Relaxed structures: Rb2MgSiS4

In Rb2MgSiS4, every S atom was replaced by O, Se or Te. Each began in the structure of Rb2MgSiS4, and the atoms and the lattice relaxed within its symmetry.

Rb2MgSiS4 (I-42m), relaxed in BLYP (VASP):
{"group": "I-42m", "cell": {"a": 8.298, "c": 6.54}, "sites": [["Mg", "2a", 0, 0, 0], ["Rb", "4c", 0, 0.5, 0], ["S", "8i", 0.1437, 0.1437, 0.7124], ["Si", "2b", 0, 0, 0.5]]}

Rb2MgSiO4 (I-42m), unstable to distortion according to a learned potential, relaxed in PBEsol (our DFT code):
{"group": "I-42m", "cell": {"a": 6.723, "c": 5.525}, "sites": [["Mg", "2a", 0, 0, 0], ["O", "8i", 0.1316, 0.1316, 0.7009], ["Rb", "4c", 0, 0.5, 0], ["Si", "2b", 0, 0, 0.5]]}

Rb2MgSiO4 (I-42m), unstable to distortion according to a learned potential, relaxed in r2SCAN (our DFT code):
{"group": "I-42m", "cell": {"a": 6.772, "c": 5.531}, "sites": [["Mg", "2a", 0, 0, 0], ["O", "8i", 0.1299, 0.1299, 0.7002], ["Rb", "4c", 0, 0.5, 0], ["Si", "2b", 0, 0, 0.5]]}

Rb2MgSiSe4 (I-42m), relaxed in PBEsol (our DFT code):
{"group": "I-42m", "cell": {"a": 8.182, "c": 6.639}, "sites": [["Mg", "2a", 0, 0, 0], ["Rb", "4c", 0, 0.5, 0], ["Se", "8i", 0.1561, 0.1561, 0.716], ["Si", "2b", 0, 0, 0.5]]}

Rb2MgSiSe4 (I-42m), relaxed in r2SCAN (our DFT code):
{"group": "I-42m", "cell": {"a": 8.319, "c": 6.666}, "sites": [["Mg", "2a", 0, 0, 0], ["Rb", "4c", 0, 0.5, 0], ["Se", "8i", 0.1529, 0.1529, 0.7158], ["Si", "2b", 0, 0, 0.5]]}

Rb2MgSiTe4 (I-42m), relaxed in PBEsol (our DFT code):
{"group": "I-42m", "cell": {"a": 8.705, "c": 7.114}, "sites": [["Mg", "2a", 0, 0, 0], ["Rb", "4c", 0, 0.5, 0], ["Si", "2b", 0, 0, 0.5], ["Te", "8i", 0.1627, 0.1627, 0.7204]]}

Rb2MgSiTe4 (I-42m), relaxed in r2SCAN (our DFT code):
{"group": "I-42m", "cell": {"a": 8.898, "c": 7.181}, "sites": [["Mg", "2a", 0, 0, 0], ["Rb", "4c", 0, 0.5, 0], ["Si", "2b", 0, 0, 0.5], ["Te", "8i", 0.1585, 0.1585, 0.7202]]}

Rb2MgSiTe4 (I-42m), relaxed in BLYP (VASP):
{"group": "I-42m", "cell": {"a": 9.297, "c": 7.414}, "sites": [["Mg", "2a", 0, 0, 0], ["Rb", "4c", 0, 0.5, 0], ["Si", "2b", 0, 0, 0.5], ["Te", "8i", 0.1535, 0.1535, 0.7211]]}

Rb2MgSiSe4 (I-42m), held on the lattice of Rb2MgSiS4, relaxed in HSE06 (our DFT code):
{"group": "I-42m", "cell": {"a": 8.041, "c": 6.411}, "sites": [["Mg", "2a", 0, 0, 0], ["Rb", "4c", 0, 0.5, 0], ["Se", "8i", 0.1586, 0.1586, 0.7179], ["Si", "2b", 0, 0, 0.5]]}

Rb2MgSiSe4 (I-42m), held on the lattice of Rb2MgSiS4, relaxed in PBEsol (our DFT code):
{"group": "I-42m", "cell": {"a": 7.873, "c": 6.373}, "sites": [["Mg", "2a", 0, 0, 0], ["Rb", "4c", 0, 0.5, 0], ["Se", "8i", 0.1632, 0.1632, 0.7191], ["Si", "2b", 0, 0, 0.5]]}

Rb2MgSiSe4 (I-42m), held on the lattice of Rb2MgSiS4, relaxed in r2SCAN (our DFT code):
{"group": "I-42m", "cell": {"a": 7.995, "c": 6.393}, "sites": [["Mg", "2a", 0, 0, 0], ["Rb", "4c", 0, 0.5, 0], ["Se", "8i", 0.1598, 0.1598, 0.7189], ["Si", "2b", 0, 0, 0.5]]}
